Relaxed structures: Ga2AlAs3

One point defect at a time was put into Ga2AlAs3: Ga-on-Al antisite; As vacancy (next to 1 Al and 3 Ga). The perfect cell has 72 atoms. Its lattice was held, and the atoms relaxed.

Ga2AlAs3 (P21), relaxed in r2SCAN:
{"group": "P2_1", "cell": {"a": 5.673, "b": 5.665, "c": 8.97, "beta": 108.38}, "sites": [["Al", "2a", 0.4166, 0.7501, 0.8333], ["As", "2a", 0.0836, 0.0001, 0.6667], ["As", "2a", 0.2502, 0.4999, 0], ["As", "2a", 0.4169, 0.9998, 0.3333], ["Ga", "2a", 0.0835, 0.7501, 0.1669], ["Ga", "2a", 0.2499, 0.2501, 0.4997]]}

Ga2AlAs3 (P21), relaxed in PBEsol:
{"group": "P2_1", "cell": {"a": 5.664, "b": 5.666, "c": 8.956, "beta": 108.43}, "sites": [["Al", "2a", 0.4166, 0.75, 0.8332], ["As", "2a", 0.0834, 0.0006, 0.6666], ["As", "2a", 0.2496, 0.5, 0], ["As", "2a", 0.4168, 0.9994, 0.3334], ["Ga", "2a", 0.0835, 0.75, 0.167], ["Ga", "2a", 0.2498, 0.25, 0.4996]]}

A neutral Ga-on-Al antisite in Ga2AlAs3 (P21), 72-atom cell, relaxed in r2SCAN:
72
Lattice="0 0 -11.3294 8.513 -8.5168 0 -8.505 -8.5089 0" pbc="T T T"
As -1.415 -5.675 -11.328
Ga 0.009 -15.604 -9.911
Ga -2.83 -12.766 -9.913
Ga 2.841 -12.77 -9.912
Al -5.665 -9.929 -9.912
Al 0.005 -9.932 -9.913
Al 5.677 -9.935 -9.913
Ga -2.834 -7.092 -9.912
Ga 2.84 -7.093 -9.913
Ga 0.002 -4.254 -9.913
As -1.413 -14.188 -8.498
As 1.422 -11.351 -8.496
As -4.25 -11.348 -8.496
As -7.086 -8.51 -8.498
As -1.413 -8.512 -8.497
As 4.26 -8.515 -8.498
As -4.253 -5.674 -8.499
As 1.419 -5.676 -8.499
As -1.418 -2.837 -8.497
Ga 0.006 -12.772 -7.082
Ga -2.832 -9.931 -7.081
Ga 2.841 -9.935 -7.081
Ga -5.669 -7.089 -7.081
Al 0.004 -7.094 -7.081
Al 5.676 -7.096 -7.08
Ga -2.835 -4.258 -7.079
Ga 2.838 -4.26 -7.081
Ga 0.001 -1.42 -7.08
As 1.426 -14.189 -5.664
As 4.262 -11.352 -5.666
As -1.411 -11.349 -5.666
As -4.252 -8.511 -5.665
As 1.421 -8.514 -5.665
As 7.093 -8.517 -5.665
As -1.414 -5.675 -5.664
As 4.258 -5.678 -5.664
As 1.42 -2.838 -5.666
Ga -2.834 -7.089 -4.25
Ga 0.008 -15.607 -4.25
Ga -2.83 -12.766 -4.248
Ga 2.844 -12.77 -4.249
Al -5.671 -9.929 -4.249
Al 0.005 -9.932 -4.248
Al 5.677 -9.935 -4.248
Ga 2.84 -7.093 -4.248
Ga 0.002 -4.254 -4.248
As -1.412 -14.188 -2.835
As 1.422 -11.352 -2.833
As -4.251 -11.347 -2.833
As -7.086 -8.51 -2.832
As -1.414 -8.512 -2.834
As 4.26 -8.515 -2.832
As -4.253 -5.674 -2.834
As 1.419 -5.676 -2.833
As -1.418 -2.837 -2.831
Ga 0.006 -12.772 -1.416
Ga -2.831 -9.933 -1.417
Ga 2.841 -9.936 -1.416
Al -5.669 -7.091 -1.416
Al 0.002 -7.094 -1.416
Al 5.677 -7.096 -1.416
Ga -2.834 -4.257 -1.415
Ga 2.838 -4.259 -1.416
Ga 0 -1.421 -1.415
As 1.426 -14.189 0.001
As 4.261 -11.353 0
As -1.411 -11.349 -0.002
As -4.251 -8.511 -0.001
As 1.421 -8.514 -0.001
As 7.094 -8.516 0.001
As 4.259 -5.677 0
As 1.421 -2.837 0

A neutral Ga-on-Al antisite in Ga2AlAs3 (P21), 72-atom cell, relaxed in PBEsol:
72
Lattice="0 0 -11.3319 8.4957 -8.4962 0 -8.4965 -8.497 0" pbc="T T T"
As 1.415 -14.16 -11.328
As 7.083 -8.496 -11.33
As -1.417 -5.664 -11.327
As 4.249 -5.663 -11.329
Ga 0.001 -15.574 -9.913
Ga -2.832 -12.742 -9.916
Ga 2.83 -12.743 -9.914
Al -5.662 -9.913 -9.914
Al 0 -9.914 -9.916
Al 5.664 -9.914 -9.916
Ga -2.834 -7.08 -9.914
Ga 2.832 -7.078 -9.916
Ga 0 -4.245 -9.916
As -1.418 -14.16 -8.502
As -4.248 -11.33 -8.495
As 1.415 -11.33 -8.495
As -7.08 -8.495 -8.497
As -1.418 -8.497 -8.499
As 4.246 -8.496 -8.499
As -4.25 -5.665 -8.501
As 1.416 -5.663 -8.503
As -1.416 -2.833 -8.496
Ga 0 -12.749 -7.083
Ga -2.834 -9.914 -7.082
Ga 2.832 -9.915 -7.082
Ga -5.664 -7.078 -7.083
Al 0 -7.08 -7.083
Al 5.663 -7.079 -7.082
Ga -2.833 -4.253 -7.082
Ga 2.832 -4.252 -7.082
Ga 0.001 -1.417 -7.083
As 1.417 -14.161 -5.664
As -1.416 -11.33 -5.669
As 4.248 -11.329 -5.669
As -4.249 -8.495 -5.667
As 1.418 -8.497 -5.666
As 7.081 -8.497 -5.666
As -1.415 -5.663 -5.663
As 4.248 -5.663 -5.662
As 1.416 -2.833 -5.67
Ga 0.001 -15.576 -4.251
Ga 2.833 -12.743 -4.251
Al -5.667 -9.913 -4.251
Ga -2.834 -7.078 -4.252
Ga -2.832 -12.742 -4.249
Al 0 -9.914 -4.249
Al 5.664 -9.913 -4.249
Ga 2.832 -7.078 -4.249
Ga 0 -4.245 -4.249
As -1.416 -14.16 -2.838
As -4.249 -11.329 -2.831
As 1.415 -11.331 -2.831
As -7.083 -8.497 -2.832
As -1.419 -8.496 -2.835
As 4.246 -8.497 -2.832
As -4.248 -5.664 -2.836
As 1.415 -5.663 -2.835
As -1.417 -2.833 -2.829
Ga -0.001 -12.748 -1.417
Ga -2.832 -9.915 -1.417
Ga 2.832 -9.916 -1.417
Al -5.664 -7.08 -1.417
Al -0.002 -7.08 -1.417
Al 5.665 -7.079 -1.417
Ga -2.832 -4.252 -1.416
Ga 2.832 -4.25 -1.417
Ga -0.001 -1.418 -1.416
As -1.416 -11.33 -0.004
As 4.248 -11.331 -0.002
As -4.246 -8.497 -0.001
As 1.417 -8.497 -0.001
As 1.416 -2.832 -0.002

A neutral As vacancy (next to 1 Al and 3 Ga) in Ga2AlAs3 (P21), 72-atom cell, relaxed in r2SCAN:
71
Lattice="0 0 -11.3294 8.513 -8.5168 0 -8.505 -8.5089 0" pbc="T T T"
As 1.444 -14.2 -11.321
As 7.107 -8.53 -11.322
As -4.278 -8.633 -11.175
As 1.543 -2.817 -11.174
Ga -2.563 -13.033 -10.139
Ga 0.086 -15.682 -9.921
Ga 2.855 -12.76 -9.907
Al 0.023 -9.905 -9.879
Al 5.672 -9.945 -9.91
Ga -2.822 -7.09 -9.932
Ga 2.809 -7.118 -9.875
Ga 0 -4.267 -9.928
Al -5.41 -10.185 -9.453
As -1.346 -14.246 -8.457
As 1.435 -11.345 -8.483
As -1.417 -8.487 -8.502
As 4.257 -8.527 -8.483
As -4.252 -5.676 -8.496
As 1.395 -5.676 -8.5
As -1.416 -2.836 -8.493
As -7.029 -8.57 -8.444
Ga -3.116 -9.954 -7.39
Ga 2.861 -3.988 -7.378
Ga -0.014 -12.714 -7.051
Al -0.004 -7.091 -7.054
Al 5.627 -7.072 -7.059
Ga -2.838 -4.254 -7.079
Ga 2.846 -9.939 -7.044
Al -5.688 -7.065 -7.049
Ga -0.027 -1.401 -7.044
As -1.555 -11.274 -5.805
As 4.19 -5.539 -5.797
As -4.265 -8.511 -5.685
As 1.421 -2.828 -5.688
As 1.396 -14.163 -5.648
As 4.272 -11.363 -5.625
As 1.414 -8.509 -5.649
As 7.065 -8.485 -5.648
As -1.422 -5.668 -5.649
Ga -2.854 -12.739 -4.319
Al -5.685 -9.913 -4.261
Al -0.079 -9.937 -4.309
Ga -2.844 -7.102 -4.251
Ga 2.844 -7.014 -4.308
Ga 0.012 -4.245 -4.251
Ga 0.002 -15.6 -4.224
Ga 2.836 -12.789 -4.218
Al 5.697 -9.928 -4.216
As -1.442 -14.161 -2.857
As 1.384 -11.335 -2.867
As 4.245 -8.479 -2.865
As -4.257 -11.342 -2.845
As -7.08 -8.511 -2.805
As -1.433 -8.521 -2.822
As -4.265 -5.713 -2.797
As 1.427 -5.657 -2.825
As -1.375 -2.822 -2.794
Ga 0.026 -12.794 -1.44
Ga -2.88 -9.92 -1.399
Ga 2.819 -9.914 -1.449
Al -0.006 -7.084 -1.427
Al 5.693 -7.112 -1.435
Ga -2.841 -4.248 -1.433
Ga 2.826 -4.213 -1.401
Al -5.644 -7.167 -1.338
Ga 0.082 -1.442 -1.336
As -1.384 -11.319 -0.009
As 4.245 -11.335 -0.025
As 1.413 -8.508 -0.013
As -1.429 -5.659 -0.023
As 4.226 -5.707 -0.004

A neutral As vacancy (next to 1 Al and 3 Ga) in Ga2AlAs3 (P21), 72-atom cell, relaxed in PBEsol:
71
Lattice="0 0 -11.3319 8.4957 -8.4962 0 -8.4965 -8.497 0" pbc="T T T"
As 1.436 -14.169 -11.324
As 7.095 -8.51 -11.326
As 4.209 -5.689 -11.331
As -4.285 -8.635 -11.158
As 1.552 -2.803 -11.162
Ga -2.581 -12.992 -10.123
Ga 0.084 -15.655 -9.926
Ga 2.847 -12.732 -9.912
Al 0.02 -9.884 -9.878
Al 5.657 -9.926 -9.915
Ga -2.823 -7.082 -9.938
Ga 2.8 -7.104 -9.876
Ga 0 -4.256 -9.933
Al -5.375 -10.207 -9.418
As -1.344 -14.223 -8.458
As 1.431 -11.325 -8.48
As -7.014 -8.571 -8.455
As -1.428 -8.475 -8.499
As 4.245 -8.511 -8.484
As -4.248 -5.669 -8.502
As 1.392 -5.66 -8.501
As -1.413 -2.833 -8.493
Ga -3.136 -9.953 -7.414
Ga 2.864 -3.962 -7.399
Ga -0.023 -12.688 -7.051
Al -5.686 -7.058 -7.054
Al -0.007 -7.08 -7.052
Al 5.612 -7.051 -7.059
Ga -2.838 -4.247 -7.083
Ga 2.84 -9.921 -7.042
Ga -0.027 -1.394 -7.048
As -1.574 -11.244 -5.824
As 4.171 -5.51 -5.809
As -4.255 -8.505 -5.696
As 1.421 -2.825 -5.699
As 1.384 -14.135 -5.646
As 4.261 -11.342 -5.621
As 1.412 -8.493 -5.646
As 7.052 -8.462 -5.648
As -1.425 -5.656 -5.649
Ga -2.857 -12.711 -4.326
Al -5.682 -9.897 -4.265
Al -0.092 -9.921 -4.316
Ga -2.841 -7.093 -4.256
Ga 2.839 -6.991 -4.314
Ga 0.012 -4.236 -4.255
Ga -0.007 -15.569 -4.222
Ga 2.824 -12.767 -4.215
Al 5.688 -9.905 -4.212
As -1.45 -14.129 -2.861
As 1.371 -11.313 -2.869
As 4.231 -8.453 -2.868
As -4.256 -11.323 -2.844
As -7.075 -8.498 -2.804
As -1.44 -8.508 -2.821
As -4.261 -5.712 -2.798
As 1.424 -5.642 -2.828
As -1.364 -2.817 -2.789
Ga 2.806 -9.889 -1.457
Ga 0.015 -12.77 -1.437
Ga -2.888 -9.9 -1.396
Al -0.011 -7.069 -1.429
Al 5.681 -7.089 -1.431
Ga -2.839 -4.242 -1.439
Ga 2.816 -4.199 -1.398
Al -5.635 -7.165 -1.33
Ga 0.09 -1.441 -1.329
As -1.389 -11.292 -0.01
As 4.23 -11.31 -0.035
As 1.408 -8.49 -0.013
As -1.433 -5.647 -0.022
